Relaxed structures: Mg3Pd2Ag3

Films of Mg3Pd2Ag3 with (10-10) faces were cut to different thicknesses. Each has the bulk's composition, and bare surfaces. Indices refer to the conventional cell of the ordered crystal (P-62m). The in-plane lattice was held at the bulk's, and all atoms relaxed.

Mg3Pd2Ag3 (P-62m), relaxed in r2SCAN:
{"group": "P-62m", "cell": {"a": 7.278, "c": 2.993}, "sites": [["Ag", "3g", 0, 0.2285, 0.5], ["Mg", "3f", 0, 0.594, 0], ["Pd", "2d", "1/3", "2/3", 0.5]]}

Mg3Pd2Ag3 (P-62m), relaxed in PBEsol:
{"group": "P-62m", "cell": {"a": 7.233, "c": 2.963}, "sites": [["Ag", "3g", 0, 0.2288, 0.5], ["Mg", "3f", 0, 0.5967, 0], ["Pd", "2d", "1/3", "2/3", 0.5]]}

The (10-10) surface of Mg3Pd2Ag3 (P-62m), 6.3 Å film, relaxed in r2SCAN:
8
Lattice="2.9925 0 0 0 7.278 0 0 0 18.071" pbc="T T F"
Mg 0 5.126 6.652
Pd 1.496 0.044 6.937
Ag 1.496 2.791 7.574
Mg 0 0.61 9.035
Ag 1.496 5.303 9.035
Ag 1.496 2.791 10.497
Pd 1.496 0.044 11.134
Mg 0 5.126 11.419

The (10-10) surface of Mg3Pd2Ag3 (P-62m), 6.3 Å film, relaxed in PBEsol:
8
Lattice="2.9636 0 0 0 7.2331 0 0 0 18.071" pbc="T T F"
Mg 0 5.073 6.665
Pd 1.482 0.044 6.946
Ag 1.482 2.772 7.593
Mg 0 0.636 9.035
Ag 1.482 5.283 9.035
Ag 1.482 2.772 10.478
Pd 1.482 0.044 11.124
Mg 0 5.073 11.406

The (10-10) surface of Mg3Pd2Ag3 (P-62m), 12.6 Å film, relaxed in r2SCAN:
16
Lattice="2.9925 0 0 0 7.278 0 0 0 24.35" pbc="T T F"
Mg 0 5.14 6.686
Pd 1.496 0.055 6.871
Ag 1.496 2.807 7.598
Mg 0 0.648 8.956
Ag 1.496 5.288 9.081
Ag 1.496 2.79 10.49
Pd 1.496 7.272 11.083
Mg 0 5.113 11.618
Mg 0 1.474 12.732
Pd 1.496 3.633 13.267
Ag 1.496 6.429 13.86
Ag 1.496 1.649 15.268
Mg 0 4.287 15.394
Ag 1.496 6.446 16.752
Pd 1.496 3.694 17.479
Mg 0 1.501 17.664

The (10-10) surface of Mg3Pd2Ag3 (P-62m), 12.6 Å film, relaxed in PBEsol:
16
Lattice="2.9636 0 0 0 7.2331 0 0 0 24.35" pbc="T T F"
Mg 0 5.088 6.716
Pd 1.482 0.055 6.901
Ag 1.482 2.785 7.642
Mg 0 0.664 8.979
Ag 1.482 5.263 9.091
Ag 1.482 2.775 10.509
Pd 1.482 7.229 11.09
Mg 0 5.073 11.6
Mg 0 1.456 12.75
Pd 1.482 3.613 13.26
Ag 1.482 6.392 13.841
Ag 1.482 1.647 15.259
Mg 0 4.28 15.371
Ag 1.482 6.401 16.708
Pd 1.482 3.672 17.449
Mg 0 1.471 17.634

The (10-10) surface of Mg3Pd2Ag3 (P-62m), 18.8 Å film, relaxed in r2SCAN:
24
Lattice="2.9925 0 0 0 7.278 0 0 0 30.629" pbc="T T F"
Mg 0 5.13 6.666
Pd 1.496 0.045 6.871
Ag 1.496 2.802 7.576
Mg 0 0.645 8.953
Ag 1.496 5.297 9.065
Ag 1.496 2.787 10.471
Pd 1.496 0.007 11.09
Mg 0 5.124 11.598
Mg 0 1.474 12.754
Pd 1.496 3.634 13.222
Ag 1.496 6.452 13.871
Ag 1.496 1.658 15.315
Mg 0 4.329 15.315
Ag 1.496 6.452 16.758
Pd 1.496 3.634 17.407
Mg 0 1.474 17.875
Mg 0 5.124 19.031
Pd 1.496 0.007 19.539
Ag 1.496 2.787 20.158
Ag 1.496 5.297 21.564
Mg 0 0.645 21.676
Ag 1.496 2.802 23.053
Pd 1.496 0.045 23.758
Mg 0 5.13 23.963

The (10-10) surface of Mg3Pd2Ag3 (P-62m), 18.8 Å film, relaxed in PBEsol:
24
Lattice="2.9636 0 0 0 7.2331 0 0 0 30.629" pbc="T T F"
Mg 0 5.076 6.716
Pd 1.482 0.045 6.918
Ag 1.482 2.778 7.639
Mg 0 0.661 8.994
Ag 1.482 5.269 9.095
Ag 1.482 2.774 10.507
Pd 1.482 0.008 11.115
Mg 0 5.083 11.601
Mg 0 1.457 12.785
Pd 1.482 3.613 13.236
Ag 1.482 6.413 13.876
Ag 1.482 1.653 15.315
Mg 0 4.325 15.315
Ag 1.482 6.413 16.753
Pd 1.482 3.613 17.393
Mg 0 1.457 17.844
Mg 0 5.083 19.028
Pd 1.482 0.008 19.514
Ag 1.482 2.774 20.122
Ag 1.482 5.269 21.534
Mg 0 0.661 21.635
Ag 1.482 2.778 22.99
Pd 1.482 0.045 23.711
Mg 0 5.076 23.913
